Relaxed structures: SrMg2In2

In SrMg2In2, every In atom was replaced by Al, Sn or Pb. Each began in the structure of SrMg2In2, and the atoms and the lattice relaxed within its symmetry.

SrMg2In2 (I4/mmm), relaxed in optB86b-vdW (VASP):
{"group": "I4/mmm", "cell": {"a": 4.734, "c": 12.565}, "sites": [["In", "4d", 0, 0.5, 0.25], ["Mg", "4e", 0, 0, 0.387], ["Sr", "2a", 0, 0, 0]]}

SrMg2In2 (I4/mmm), relaxed in HISS (our DFT code):
{"group": "I4/mmm", "cell": {"a": 4.786, "c": 12.534}, "sites": [["In", "4d", 0, 0.5, 0.25], ["Mg", "4e", 0, 0, 0.3851], ["Sr", "2a", 0, 0, 0]]}

SrMg2Al2 (I4/mmm), unstable to distortion according to a learned potential, relaxed in optB86b-vdW (VASP):
{"group": "I4/mmm", "cell": {"a": 4.481, "c": 12.578}, "sites": [["Al", "4d", 0, 0.5, 0.25], ["Mg", "4e", 0, 0, 0.3853], ["Sr", "2a", 0, 0, 0]]}

SrMg2Al2 (I4/mmm), unstable to distortion according to a learned potential, relaxed in r2SCAN (VASP):
{"group": "I4/mmm", "cell": {"a": 4.499, "c": 12.565}, "sites": [["Al", "4d", 0, 0.5, 0.25], ["Mg", "4e", 0, 0, 0.3837], ["Sr", "2a", 0, 0, 0]]}

SrMg2Al2 (I4/mmm), unstable to distortion according to a learned potential, relaxed in HSE06 (our DFT code):
{"group": "I4/mmm", "cell": {"a": 4.543, "c": 12.432}, "sites": [["Al", "4d", 0, 0.5, 0.25], ["Mg", "4e", 0, 0, 0.3831], ["Sr", "2a", 0, 0, 0]]}

SrMg2Al2 (I4/mmm), unstable to distortion according to a learned potential, relaxed in HISS (our DFT code):
{"group": "I4/mmm", "cell": {"a": 4.381, "c": 13.226}, "sites": [["Al", "4d", 0, 0.5, 0.25], ["Mg", "4e", 0, 0, 0.3867], ["Sr", "2a", 0, 0, 0]]}

SrMg2Sn2 (I4/mmm), relaxed in PBEsol (our DFT code):
{"group": "I4/mmm", "cell": {"a": 4.873, "c": 11.898}, "sites": [["Mg", "4e", 0, 0, 0.3823], ["Sn", "4d", 0, 0.5, 0.25], ["Sr", "2a", 0, 0, 0]]}

SrMg2Sn2 (I4/mmm), relaxed in optB86b-vdW (VASP):
{"group": "I4/mmm", "cell": {"a": 4.914, "c": 11.916}, "sites": [["Mg", "4e", 0, 0, 0.3826], ["Sn", "4d", 0, 0.5, 0.25], ["Sr", "2a", 0, 0, 0]]}

SrMg2Sn2 (I4/mmm), relaxed in r2SCAN (VASP):
{"group": "I4/mmm", "cell": {"a": 4.946, "c": 11.83}, "sites": [["Mg", "4e", 0, 0, 0.3801], ["Sn", "4d", 0, 0.5, 0.25], ["Sr", "2a", 0, 0, 0]]}

SrMg2Sn2 (I4/mmm), relaxed in HSE06 (our DFT code):
{"group": "I4/mmm", "cell": {"a": 4.994, "c": 11.697}, "sites": [["Mg", "4e", 0, 0, 0.3786], ["Sn", "4d", 0, 0.5, 0.25], ["Sr", "2a", 0, 0, 0]]}

SrMg2Sn2 (I4/mmm), relaxed in HISS (our DFT code):
{"group": "I4/mmm", "cell": {"a": 4.983, "c": 11.715}, "sites": [["Mg", "4e", 0, 0, 0.3785], ["Sn", "4d", 0, 0.5, 0.25], ["Sr", "2a", 0, 0, 0]]}

SrMg2Pb2 (I4/mmm), relaxed in optB86b-vdW (VASP):
{"group": "I4/mmm", "cell": {"a": 5.049, "c": 11.984}, "sites": [["Mg", "4e", 0, 0, 0.3828], ["Pb", "4d", 0, 0.5, 0.25], ["Sr", "2a", 0, 0, 0]]}

SrMg2Pb2 (I4/mmm), relaxed in r2SCAN (VASP):
{"group": "I4/mmm", "cell": {"a": 5.079, "c": 11.86}, "sites": [["Mg", "4e", 0, 0, 0.3797], ["Pb", "4d", 0, 0.5, 0.25], ["Sr", "2a", 0, 0, 0]]}

SrMg2Pb2 (I4/mmm), relaxed in HSE06 (our DFT code):
{"group": "I4/mmm", "cell": {"a": 5.105, "c": 11.822}, "sites": [["Mg", "4e", 0, 0, 0.3793], ["Pb", "4d", 0, 0.5, 0.25], ["Sr", "2a", 0, 0, 0]]}

SrMg2Pb2 (I4/mmm), relaxed in HISS (our DFT code):
{"group": "I4/mmm", "cell": {"a": 5.101, "c": 11.803}, "sites": [["Mg", "4e", 0, 0, 0.3787], ["Pb", "4d", 0, 0.5, 0.25], ["Sr", "2a", 0, 0, 0]]}

SrMg2Al2 (I4/mmm), held on the lattice of SrMg2In2, relaxed in PBEsol (our DFT code):
{"group": "I4/mmm", "cell": {"a": 4.691, "c": 12.583}, "sites": [["Al", "4d", 0, 0.5, 0.25], ["Mg", "4e", 0, 0, 0.3815], ["Sr", "2a", 0, 0, 0]]}

SrMg2Al2 (I4/mmm), held on the lattice of SrMg2In2, relaxed in optB86b-vdW (VASP):
{"group": "I4/mmm", "cell": {"a": 4.734, "c": 12.563}, "sites": [["Al", "4d", 0, 0.5, 0.25], ["Mg", "4e", 0, 0, 0.3812], ["Sr", "2a", 0, 0, 0]]}

SrMg2Al2 (I4/mmm), held on the lattice of SrMg2In2, relaxed in r2SCAN (VASP):
{"group": "I4/mmm", "cell": {"a": 4.754, "c": 12.573}, "sites": [["Al", "4d", 0, 0.5, 0.25], ["Mg", "4e", 0, 0, 0.3791], ["Sr", "2a", 0, 0, 0]]}

SrMg2Al2 (I4/mmm), held on the lattice of SrMg2In2, relaxed in HSE06 (our DFT code):
{"group": "I4/mmm", "cell": {"a": 4.796, "c": 12.528}, "sites": [["Al", "4d", 0, 0.5, 0.25], ["Mg", "4e", 0, 0, 0.3786], ["Sr", "2a", 0, 0, 0]]}

SrMg2Al2 (I4/mmm), held on the lattice of SrMg2In2, relaxed in HISS (our DFT code):
{"group": "I4/mmm", "cell": {"a": 4.785, "c": 12.54}, "sites": [["Al", "4d", 0, 0.5, 0.25], ["Mg", "4e", 0, 0, 0.3785], ["Sr", "2a", 0, 0, 0]]}
